Relaxed structures: Cu2TlAlSe4

In Cu2TlAlSe4, one Al atom in 4 was replaced by Zn or Sn. All runs used one cell of 32 atoms, in which the atoms and the lattice relaxed.

Cu2TlAlSe4 (I-4), relaxed in PBEsol (GPAW):
{"group": "I-4", "cell": {"a": 5.704, "c": 11.42}, "sites": [["Al", "2d", 0, 0.5, 0.75], ["Cu", "2b", 0, 0, 0.5], ["Cu", "2c", 0, 0.5, 0.25], ["Se", "8g", 0.2263, 0.2286, 0.3657], ["Tl", "2a", 0, 0, 0]]}

Zn substituting for Al in Cu2TlAlSe4 (I-4), 1 in 4, relaxed in r2SCAN (VASP):
{"group": "I-4", "cell": {"a": 8.085, "c": 23.055}, "sites": [["Al", "2a", 0, 0, 0], ["Al", "2c", 0, 0.5, 0.25], ["Al", "2d", 0, 0.5, 0.75], ["Cu", "4e", 0, 0, 0.2521], ["Cu", "4f", 0, 0.5, 0.0018], ["Cu", "8g", 0.2462, 0.7503, 0.1254], ["Se", "8g", 0.02, 0.7512, 0.1935], ["Se", "8g", 0.0211, 0.2494, 0.9423], ["Se", "8g", 0.0213, 0.7472, 0.6914], ["Se", "8g", 0.0267, 0.2528, 0.4416], ["Tl", "8g", 0.2434, 0.7482, 0.3766], ["Zn", "2b", 0, 0, 0.5]]}

Zn substituting for Al in Cu2TlAlSe4 (I-4), 1 in 4, relaxed in PBEsol (GPAW):
{"group": "I-4", "cell": {"a": 8.033, "c": 22.975}, "sites": [["Al", "2a", 0, 0, 0], ["Al", "2c", 0, 0.5, 0.25], ["Al", "2d", 0, 0.5, 0.75], ["Cu", "4e", 0, 0, 0.2519], ["Cu", "4f", 0, 0.5, 0.0014], ["Cu", "8g", 0.2465, 0.7501, 0.1254], ["Se", "8g", 0.0208, 0.7537, 0.193], ["Se", "8g", 0.0219, 0.2523, 0.942], ["Se", "8g", 0.0219, 0.7501, 0.691], ["Se", "8g", 0.0271, 0.2536, 0.4419], ["Tl", "8g", 0.2435, 0.7481, 0.3766], ["Zn", "2b", 0, 0, 0.5]]}

Sn substituting for Al in Cu2TlAlSe4 (I-4), 1 in 4, relaxed in r2SCAN (VASP):
{"group": "I-4", "cell": {"a": 8.17, "c": 23.208}, "sites": [["Al", "2a", 0, 0, 0], ["Al", "2c", 0, 0.5, 0.25], ["Al", "2d", 0, 0.5, 0.75], ["Cu", "4e", 0, 0, 0.2521], ["Cu", "4f", 0, 0.5, 0.5], ["Cu", "8g", 0.2454, 0.2474, 0.874], ["Se", "8g", 0.0232, 0.2638, 0.4375], ["Se", "8g", 0.0245, 0.2479, 0.9433], ["Se", "8g", 0.0263, 0.7464, 0.6927], ["Se", "8g", 0.0275, 0.7502, 0.1949], ["Sn", "2b", 0, 0, 0.5], ["Tl", "8g", 0.2406, 0.7529, 0.8715]]}

Sn substituting for Al in Cu2TlAlSe4 (I-4), 1 in 4, relaxed in PBEsol (GPAW):
{"group": "I-4", "cell": {"a": 8.117, "c": 23.09}, "sites": [["Al", "2a", 0, 0, 0], ["Al", "2c", 0, 0.5, 0.25], ["Al", "2d", 0, 0.5, 0.75], ["Cu", "4e", 0, 0, 0.2521], ["Cu", "4f", 0, 0.5, 0.5001], ["Cu", "8g", 0.2451, 0.2475, 0.8739], ["Se", "8g", 0.0235, 0.267, 0.437], ["Se", "8g", 0.0244, 0.2506, 0.9428], ["Se", "8g", 0.0258, 0.749, 0.6922], ["Se", "8g", 0.0271, 0.7531, 0.1946], ["Sn", "2b", 0, 0, 0.5], ["Tl", "8g", 0.2419, 0.753, 0.8719]]}
